Relaxed structures: BaSrCoNiO5

Hydrostatic pressure was applied to BaSrCoNiO5. The atoms and the lattice relaxed at each pressure.

BaSrCoNiO5 (Pmmm), spin-polarized, relaxed in PBE+U (VASP):
{"group": "Pmmm", "cell": {"a": 3.808, "b": 5.528, "c": 5.579}, "sites": [["Ba", "1c", 0, 0, 0.5], ["Co", "1b", 0.5, 0, 0], ["Ni", "1h", 0.5, 0.5, 0.5], ["O", "1a", 0, 0, 0], ["O", "4v", 0.5, 0.2675, 0.2575], ["Sr", "1e", 0, 0.5, 0]]}

BaSrCoNiO5 (Pmmm), spin-polarized, relaxed in LDA (SIESTA):
{"group": "Pmmm", "cell": {"a": 3.701, "b": 5.391, "c": 5.438}, "sites": [["Ba", "1c", 0, 0, 0.5], ["Co", "1b", 0.5, 0, 0], ["Ni", "1h", 0.5, 0.5, 0.5], ["O", "1a", 0, 0, 0], ["O", "4v", 0.5, 0.2661, 0.2526], ["Sr", "1e", 0, 0.5, 0]]}

BaSrCoNiO5 (Pmmm), at 2 GPa, spin-polarized, relaxed in PBE (Quantum ESPRESSO):
{"group": "Pmmm", "cell": {"a": 3.753, "b": 5.541, "c": 5.562}, "sites": [["Ba", "1c", 0, 0, 0.5], ["Co", "1b", 0.5, 0, 0], ["Ni", "1h", 0.5, 0.5, 0.5], ["O", "1a", 0, 0, 0], ["O", "4v", 0.5, 0.2692, 0.2565], ["Sr", "1e", 0, 0.5, 0]]}

BaSrCoNiO5 (Pmmm), at 2 GPa, spin-polarized, relaxed in PBE+U (VASP):
{"group": "Pmmm", "cell": {"a": 3.787, "b": 5.493, "c": 5.55}, "sites": [["Ba", "1c", 0, 0, 0.5], ["Co", "1b", 0.5, 0, 0], ["Ni", "1h", 0.5, 0.5, 0.5], ["O", "1a", 0, 0, 0], ["O", "4v", 0.5, 0.267, 0.2566], ["Sr", "1e", 0, 0.5, 0]]}

BaSrCoNiO5 (Pmmm), at 2 GPa, spin-polarized, relaxed in LDA (SIESTA):
{"group": "Pmmm", "cell": {"a": 3.687, "b": 5.366, "c": 5.416}, "sites": [["Ba", "1c", 0, 0, 0.5], ["Co", "1b", 0.5, 0, 0], ["Ni", "1h", 0.5, 0.5, 0.5], ["O", "1a", 0, 0, 0], ["O", "4v", 0.5, 0.2657, 0.252], ["Sr", "1e", 0, 0.5, 0]]}

BaSrCoNiO5 (Pmmm), at 4 GPa, spin-polarized, relaxed in PBE (Quantum ESPRESSO):
{"group": "Pmmm", "cell": {"a": 3.733, "b": 5.51, "c": 5.536}, "sites": [["Ba", "1c", 0, 0, 0.5], ["Co", "1b", 0.5, 0, 0], ["Ni", "1h", 0.5, 0.5, 0.5], ["O", "1a", 0, 0, 0], ["O", "4v", 0.5, 0.2687, 0.2558], ["Sr", "1e", 0, 0.5, 0]]}

BaSrCoNiO5 (Pmmm), at 4 GPa, spin-polarized, relaxed in PBE+U (VASP):
{"group": "Pmmm", "cell": {"a": 3.768, "b": 5.463, "c": 5.523}, "sites": [["Ba", "1c", 0, 0, 0.5], ["Co", "1b", 0.5, 0, 0], ["Ni", "1h", 0.5, 0.5, 0.5], ["O", "1a", 0, 0, 0], ["O", "4v", 0.5, 0.2666, 0.256], ["Sr", "1e", 0, 0.5, 0]]}

BaSrCoNiO5 (Pmmm), at 4 GPa, spin-polarized, relaxed in LDA (SIESTA):
{"group": "Pmmm", "cell": {"a": 3.673, "b": 5.342, "c": 5.395}, "sites": [["Ba", "1c", 0, 0, 0.5], ["Co", "1b", 0.5, 0, 0], ["Ni", "1h", 0.5, 0.5, 0.5], ["O", "1a", 0, 0, 0], ["O", "4v", 0.5, 0.2653, 0.2514], ["Sr", "1e", 0, 0.5, 0]]}

BaSrCoNiO5 (Pmmm), at 6 GPa, spin-polarized, relaxed in PBE (Quantum ESPRESSO):
{"group": "Pmmm", "cell": {"a": 3.715, "b": 5.482, "c": 5.511}, "sites": [["Ba", "1c", 0, 0, 0.5], ["Co", "1b", 0.5, 0, 0], ["Ni", "1h", 0.5, 0.5, 0.5], ["O", "1a", 0, 0, 0], ["O", "4v", 0.5, 0.2683, 0.2551], ["Sr", "1e", 0, 0.5, 0]]}

BaSrCoNiO5 (Pmmm), at 6 GPa, spin-polarized, relaxed in LDA (SIESTA):
{"group": "Pmmm", "cell": {"a": 3.661, "b": 5.319, "c": 5.375}, "sites": [["Ba", "1c", 0, 0, 0.5], ["Co", "1b", 0.5, 0, 0], ["Ni", "1h", 0.5, 0.5, 0.5], ["O", "1a", 0, 0, 0], ["O", "4v", 0.5, 0.265, 0.2509], ["Sr", "1e", 0, 0.5, 0]]}

BaSrCoNiO5 (Pmmm), at 8 GPa, spin-polarized, relaxed in PBE (Quantum ESPRESSO):
{"group": "Pmmm", "cell": {"a": 3.698, "b": 5.456, "c": 5.489}, "sites": [["Ba", "1c", 0, 0, 0.5], ["Co", "1b", 0.5, 0, 0], ["Ni", "1h", 0.5, 0.5, 0.5], ["O", "1a", 0, 0, 0], ["O", "4v", 0.5, 0.268, 0.2545], ["Sr", "1e", 0, 0.5, 0]]}

BaSrCoNiO5 (Pmmm), at 8 GPa, spin-polarized, relaxed in PBE+U (VASP):
{"group": "Pmmm", "cell": {"a": 3.73, "b": 5.411, "c": 5.476}, "sites": [["Ba", "1c", 0, 0, 0.5], ["Co", "1b", 0.5, 0, 0], ["Ni", "1h", 0.5, 0.5, 0.5], ["O", "1a", 0, 0, 0], ["O", "4v", 0.5, 0.2662, 0.255], ["Sr", "1e", 0, 0.5, 0]]}

BaSrCoNiO5 (Pmmm), at 8 GPa, spin-polarized, relaxed in LDA (SIESTA):
{"group": "Pmmm", "cell": {"a": 3.649, "b": 5.298, "c": 5.356}, "sites": [["Ba", "1c", 0, 0, 0.5], ["Co", "1b", 0.5, 0, 0], ["Ni", "1h", 0.5, 0.5, 0.5], ["O", "1a", 0, 0, 0], ["O", "4v", 0.5, 0.2647, 0.2504], ["Sr", "1e", 0, 0.5, 0]]}
